Relaxed structures: GeSi3C3Sn

In GeSi3C3Sn, one C atom in 12 (site 4 of 4) was replaced by B, N or P. All runs used one cell of 32 atoms, in which the atoms and the lattice relaxed.

GeSi3C3Sn (C2), relaxed in r2SCAN:
{"group": "C2", "cell": {"a": 10.647, "b": 4.795, "c": 9.585, "beta": 115.19}, "sites": [["C", "2a", 0, 0.9908, 0], ["C", "2b", 0, 0.0637, 0.5], ["C", "4c", 0.0043, 0.4754, 0.7789], ["C", "4c", 0.236, 0.5191, 0.0936], ["Ge", "4c", 0.2382, 0.9647, 0.3733], ["Si", "4c", 0.0944, 0.2707, 0.4084], ["Si", "4c", 0.1102, 0.7115, 0.1556], ["Si", "4c", 0.1311, 0.2426, 0.9461], ["Sn", "4c", 0.1211, 0.7888, 0.703]]}

GeSi3C3Sn (C2), relaxed in r2SCAN+rVV10:
{"group": "C2", "cell": {"a": 10.626, "b": 4.786, "c": 9.567, "beta": 115.16}, "sites": [["C", "2a", 0, 0.9913, 0], ["C", "2b", 0, 0.0636, 0.5], ["C", "4c", 0.0045, 0.4756, 0.7791], ["C", "4c", 0.2361, 0.519, 0.0936], ["Ge", "4c", 0.2383, 0.9643, 0.3734], ["Si", "4c", 0.0942, 0.271, 0.4081], ["Si", "4c", 0.1102, 0.7116, 0.1555], ["Si", "4c", 0.1311, 0.2422, 0.9462], ["Sn", "4c", 0.121, 0.7889, 0.7029]]}

B substituting for C (site 4 of 4) in GeSi3C3Sn (C2), 1 in 12, relaxed in r2SCAN:
32
Lattice="-5.3671 2.4123 -0.0563 5.3667 7.2359 0.0572 -1.1653 -2.4127 -8.673" pbc="T T T"
C -1.17 2.705 -8.646
Si -2.546 -1.112 -7.916
Si -2.552 3.711 -7.871
Ge -4.245 2.232 -7.597
Ge 1.113 4.674 -7.563
Sn -0.721 1.381 -6.88
Sn -0.726 6.226 -6.935
C -2.277 -0.164 -6.28
C -2.278 4.748 -6.293
Si -3.786 0.95 -5.709
Si 1.582 3.442 -5.665
C -0.033 2.552 -5.157
C -0.042 7.298 -5.153
Si -1.607 3.624 -4.814
Si 3.744 5.973 -4.755
B -3.27 2.428 -4.368
C 2.105 4.776 -4.306
Si 0.431 1.203 -3.867
Si 0.466 5.984 -3.85
C -1.143 0.073 -3.517
C -1.115 4.951 -3.516
Si -2.752 0.951 -3.017
Si 2.626 3.44 -2.954
C 1.101 2.336 -2.391
C 1.124 7.074 -2.379
Sn -0.458 3.817 -1.755
Sn -0.424 8.612 -1.774
Ge -2.296 2.254 -1.14
Ge 3.097 4.651 -1.047
Si -3.983 3.732 -0.858
Si 1.382 6.102 -0.755
C 0.002 0.317 -0.027

B substituting for C (site 4 of 4) in GeSi3C3Sn (C2), 1 in 12, relaxed in PBEsol:
32
Lattice="-5.3518 2.4038 -0.0652 5.351 7.2094 0.0668 -1.1766 -2.4046 -8.6675" pbc="T T T"
C -1.182 2.698 -8.637
Si -2.544 -1.093 -7.892
Si -2.552 3.706 -7.845
Ge -4.237 2.202 -7.608
Ge 1.107 4.642 -7.564
Sn -0.725 1.378 -6.877
Sn -0.73 6.212 -6.935
C -2.272 -0.16 -6.262
C -2.272 4.737 -6.276
Si -3.779 0.947 -5.696
Si 1.573 3.426 -5.645
C -0.042 2.54 -5.153
C -0.052 7.268 -5.148
Si -1.61 3.607 -4.809
Si 3.725 5.944 -4.737
B -3.268 2.424 -4.37
C 2.092 4.769 -4.299
Si 0.421 1.193 -3.867
Si 0.461 5.957 -3.851
C -1.144 0.069 -3.516
C -1.118 4.931 -3.514
Si -2.754 0.947 -3.033
Si 2.607 3.425 -2.959
C 1.082 2.334 -2.405
C 1.107 7.051 -2.387
Sn -0.43 8.585 -1.769
Sn -0.469 3.809 -1.748
Ge -2.304 2.225 -1.135
Ge 3.077 4.614 -1.03
Si -3.978 3.732 -0.887
Si 1.37 6.087 -0.771
C 0.002 0.325 -0.029

B substituting for C (site 4 of 4) in GeSi3C3Sn (C2), 1 in 12, relaxed in r2SCAN+rVV10:
32
Lattice="-5.3568 2.4077 -0.0572 5.3565 7.2223 0.0573 -1.1644 -2.4076 -8.6581" pbc="T T T"
C -1.169 2.699 -8.63
Si -2.542 -1.108 -7.901
Si -2.548 3.706 -7.856
Ge -4.238 2.226 -7.584
Ge 1.11 4.665 -7.551
Sn -0.721 1.379 -6.869
Sn -0.726 6.216 -6.925
C -2.273 -0.163 -6.268
C -2.274 4.741 -6.282
Si -3.779 0.948 -5.699
Si 1.578 3.436 -5.655
C -0.034 2.547 -5.149
C -0.044 7.284 -5.144
Si -1.604 3.617 -4.806
Si 3.736 5.96 -4.745
B -3.265 2.426 -4.361
C 2.101 4.769 -4.299
Si 0.429 1.2 -3.861
Si 0.466 5.972 -3.845
C -1.141 0.073 -3.511
C -1.113 4.942 -3.51
Si -2.748 0.95 -3.014
Si 2.621 3.434 -2.95
C 1.098 2.333 -2.389
C 1.12 7.062 -2.377
Sn -0.458 3.811 -1.751
Sn -0.423 8.596 -1.771
Ge -2.292 2.249 -1.139
Ge 3.091 4.641 -1.044
Si -3.975 3.727 -0.859
Si 1.379 6.091 -0.756
C 0.003 0.316 -0.028

B substituting for C (site 4 of 4) in GeSi3C3Sn (C2), 1 in 12, relaxed in HSE06:
32
Lattice="-5.3547 2.4071 -0.0585 5.3557 7.2235 0.0563 -1.1656 -2.4058 -8.6489" pbc="T T T"
C -1.165 2.696 -8.624
Si -2.542 -1.106 -7.892
Si -2.541 3.707 -7.845
Ge -4.229 2.224 -7.565
Ge 1.11 4.666 -7.542
Sn -0.722 1.382 -6.863
Sn -0.726 6.221 -6.92
C -2.266 -0.155 -6.26
C -2.266 4.749 -6.277
Si -3.779 0.933 -5.689
Si 1.579 3.433 -5.649
C -0.036 2.547 -5.148
C -0.046 7.282 -5.142
Si -1.601 3.623 -4.806
Si 3.733 5.959 -4.741
B -3.266 2.433 -4.357
C 2.1 4.769 -4.295
Si 0.422 1.204 -3.859
Si 0.466 5.971 -3.844
C -1.143 0.073 -3.503
C -1.109 4.941 -3.506
Si -2.753 0.944 -3.018
Si 2.619 3.431 -2.949
C 1.092 2.337 -2.385
C 1.114 7.069 -2.379
Sn -0.455 3.818 -1.753
Sn -0.423 8.599 -1.772
Ge -2.29 2.26 -1.137
Ge 3.09 4.639 -1.042
Si -3.984 3.726 -0.865
Si 1.378 6.095 -0.76
C 0.002 0.312 -0.027

N substituting for C (site 4 of 4) in GeSi3C3Sn (C2), 1 in 12, relaxed in PBEsol (doubtful: this method may have relaxed the cell to another structure than the given one):
32
Lattice="-5.2883 2.3876 -0.0571 5.2923 7.1715 0.0534 -1.1486 -2.3868 -8.6917" pbc="T T T"
C -1.151 -2.067 -8.691
Si -2.525 -1.073 -7.9
Si -2.515 3.713 -7.9
Ge -4.172 2.218 -7.61
Ge 1.114 4.595 -7.566
Sn -0.717 1.393 -6.947
Sn -0.705 6.175 -6.941
C -2.25 -0.108 -6.265
C -2.253 4.65 -6.258
Si -3.737 0.984 -5.716
Si 1.567 3.4 -5.651
C -0.038 2.468 -5.155
C -0.031 7.256 -5.147
Si -1.557 3.584 -4.843
Si 3.673 5.925 -4.778
N -3.228 2.289 -4.375
C 2.077 4.745 -4.317
Si 0.48 5.929 -3.872
Si 0.418 1.183 -3.847
C -1.116 0.088 -3.553
C -1.102 4.861 -3.536
Si -2.711 0.993 -3.038
Si 2.587 3.391 -2.983
C 1.115 2.255 -2.431
C 1.1 7.066 -2.437
Sn -0.426 3.781 -1.752
Sn -0.444 8.563 -1.756
Ge -2.256 2.213 -1.141
Ge 3.026 4.597 -1.072
Si -3.917 3.699 -0.844
Si 1.373 6.106 -0.803
C 0.004 5.107 -0.003

P substituting for C (site 4 of 4) in GeSi3C3Sn (C2), 1 in 12, relaxed in r2SCAN:
32
Lattice="-5.3729 2.4386 -0.0379 5.3754 7.3212 0.0307 -1.1335 -2.4338 -8.7313" pbc="T T T"
C -1.141 2.73 -8.701
Si -2.513 -1.143 -7.975
Si -2.522 3.754 -7.945
Ge -4.241 2.294 -7.672
Ge 1.149 4.733 -7.614
Sn -0.706 6.302 -7.022
Sn -0.719 1.396 -6.943
C -2.249 -0.185 -6.333
C -2.245 4.807 -6.347
Si -3.826 0.836 -5.926
Si 1.635 3.494 -5.721
C -0.012 2.605 -5.216
C -0.03 7.374 -5.206
Si -1.444 3.825 -4.922
Si 3.76 6.046 -4.824
P -3.261 2.429 -4.383
C 2.135 4.841 -4.351
Si 0.508 6.075 -3.879
Si 0.286 1.357 -3.824
C -1.133 0.064 -3.521
C -1.081 5.036 -3.536
Si 2.64 3.495 -2.996
Si -2.709 0.835 -2.823
C 1.103 2.377 -2.416
C 1.126 7.124 -2.375
Sn -0.45 3.881 -1.761
Sn -0.394 8.691 -1.767
Ge -2.279 2.308 -1.1
Ge 3.111 4.711 -1.083
Si -3.994 3.782 -0.852
Si 1.39 6.142 -0.74
C 0.008 0.318 -0.04

P substituting for C (site 4 of 4) in GeSi3C3Sn (C2), 1 in 12, relaxed in PBEsol:
32
Lattice="-5.3596 2.4291 -0.0501 5.3644 7.2977 0.0417 -1.1507 -2.4247 -8.723" pbc="T T T"
C -1.158 2.722 -8.689
Si -2.518 -1.127 -7.96
Si -2.529 3.754 -7.924
Ge -4.237 2.271 -7.675
Ge 1.142 4.704 -7.606
Sn -0.711 6.289 -7.023
Sn -0.729 1.395 -6.937
C -2.247 -0.183 -6.321
C -2.245 4.8 -6.338
Si -3.826 0.825 -5.916
Si 1.625 3.481 -5.698
C -0.02 2.595 -5.211
C -0.042 7.344 -5.196
Si -1.445 3.813 -4.919
Si 3.741 6.019 -4.807
P -3.261 2.428 -4.385
C 2.121 4.835 -4.341
Si 0.504 6.049 -3.878
Si 0.268 1.351 -3.819
C -1.137 0.056 -3.524
C -1.084 5.02 -3.534
Si 2.622 3.48 -3
Si -2.713 0.824 -2.835
C 1.089 2.379 -2.421
C 1.109 7.101 -2.377
Sn -0.459 3.877 -1.756
Sn -0.401 8.665 -1.765
Ge -2.286 2.289 -1.102
Ge 3.092 4.678 -1.071
Si -3.991 3.784 -0.877
Si 1.379 6.13 -0.749
C 0.009 0.321 -0.045

P substituting for C (site 4 of 4) in GeSi3C3Sn (C2), 1 in 12, relaxed in r2SCAN+rVV10:
32
Lattice="-5.3624 2.4341 -0.0386 5.365 7.308 0.0311 -1.1324 -2.4292 -8.7161" pbc="T T T"
C -1.14 2.723 -8.685
Si -2.508 -1.139 -7.961
Si -2.518 3.75 -7.929
Ge -4.234 2.289 -7.659
Ge 1.146 4.724 -7.601
Sn -0.705 6.291 -7.012
Sn -0.719 1.393 -6.931
C -2.244 -0.184 -6.321
C -2.241 4.8 -6.336
Si -3.819 0.834 -5.916
Si 1.631 3.488 -5.711
C -0.013 2.6 -5.208
C -0.031 7.36 -5.196
Si -1.441 3.817 -4.913
Si 3.752 6.034 -4.814
P -3.255 2.426 -4.376
C 2.13 4.835 -4.343
Si 0.508 6.063 -3.873
Si 0.284 1.354 -3.818
C -1.131 0.063 -3.515
C -1.078 5.027 -3.529
Si 2.635 3.489 -2.99
Si -2.704 0.833 -2.818
C 1.1 2.374 -2.414
C 1.122 7.112 -2.372
Sn -0.449 3.875 -1.756
Sn -0.393 8.675 -1.763
Ge -2.275 2.304 -1.099
Ge 3.104 4.701 -1.08
Si -3.986 3.778 -0.853
Si 1.387 6.132 -0.739
C 0.008 0.316 -0.041

P substituting for C (site 4 of 4) in GeSi3C3Sn (C2), 1 in 12, relaxed in HSE06:
32
Lattice="-5.3621 2.433 -0.044 5.3622 7.2991 0.0433 -1.1431 -2.4324 -8.7115" pbc="T T T"
C -1.153 2.71 -8.675
Si -2.512 -1.138 -7.953
Si -2.524 3.745 -7.916
Ge -4.243 2.28 -7.658
Ge 1.136 4.711 -7.592
Sn -0.714 6.286 -7.001
Sn -0.728 1.392 -6.923
C -2.245 -0.182 -6.317
C -2.244 4.799 -6.329
Si -3.825 0.825 -5.912
Si 1.624 3.478 -5.697
C -0.023 2.591 -5.203
C -0.042 7.346 -5.189
Si -1.448 3.812 -4.908
Si 3.742 6.022 -4.8
P -3.262 2.422 -4.378
C 2.122 4.826 -4.334
Si 0.501 6.052 -3.865
Si 0.276 1.35 -3.812
C -1.134 0.056 -3.511
C -1.084 5.016 -3.521
Si 2.627 3.478 -2.986
Si -2.708 0.825 -2.823
C 1.09 2.373 -2.41
C 1.11 7.105 -2.365
Sn -0.449 3.875 -1.753
Sn -0.395 8.67 -1.756
Ge -2.278 2.299 -1.101
Ge 3.099 4.692 -1.072
Si -3.992 3.776 -0.86
Si 1.378 6.126 -0.737
C 0.008 0.311 -0.038
